Relaxed structures: Sr2ZnTeO6

Biaxial strain was applied to Sr2ZnTeO6 in the (001) plane. Positive strain is tensile. Indices refer to the conventional cell of the ordered crystal (C2/m). The atoms and the rest of the lattice relaxed, so that the only stress is the imposed one.

Sr2ZnTeO6 (C2/m), -0.75% biaxial strain in the (001) plane, relaxed in PBEsol (VASP):
{"group": "C2/m", "cell": {"a": 9.629, "b": 5.563, "c": 5.692, "beta": 125.24}, "sites": [["O", "4i", 0.2413, 0.5, 0.305], ["O", "8j", 0.0353, 0.2561, 0.7971], ["Sr", "4i", 0.2495, 0, 0.2469], ["Te", "2b", 0, 0.5, 0], ["Zn", "2c", 0, 0, 0.5]]}

Sr2ZnTeO6 (C2/m), +0.75% biaxial strain in the (001) plane, relaxed in PBEsol (VASP):
{"group": "C2/m", "cell": {"a": 9.709, "b": 5.647, "c": 5.672, "beta": 125.33}, "sites": [["O", "4i", 0.2411, 0.5, 0.1771], ["O", "8j", 0.0337, 0.2585, 0.273], ["Sr", "4i", 0.2492, 0.5, 0.7436], ["Te", "2b", 0, 0.5, 0], ["Zn", "2c", 0, 0, 0.5]]}

Sr2ZnTeO6 (C2/m), +1.5% biaxial strain in the (001) plane, relaxed in PBEsol (VASP):
{"group": "C2/m", "cell": {"a": 9.671, "b": 5.689, "c": 5.664, "beta": 124.75}, "sites": [["O", "4i", 0.2409, 0.5, 0.1764], ["O", "8j", 0.0332, 0.2598, 0.2729], ["Sr", "4i", 0.2484, 0.5, 0.7414], ["Te", "2b", 0, 0.5, 0], ["Zn", "2c", 0, 0, 0.5]]}

Sr2ZnTeO6 (C2/m), +1.5% biaxial strain in the (001) plane, other dimensions held, relaxed in PBEsol (VASP):
{"group": "C2/m", "cell": {"a": 9.763, "b": 5.689, "c": 5.711, "beta": 125.27}, "sites": [["O", "4i", 0.2405, 0.5, 0.1755], ["O", "8j", 0.0342, 0.2594, 0.2726], ["Sr", "4i", 0.2491, 0.5, 0.743], ["Te", "2b", 0, 0.5, 0], ["Zn", "2c", 0, 0, 0.5]]}
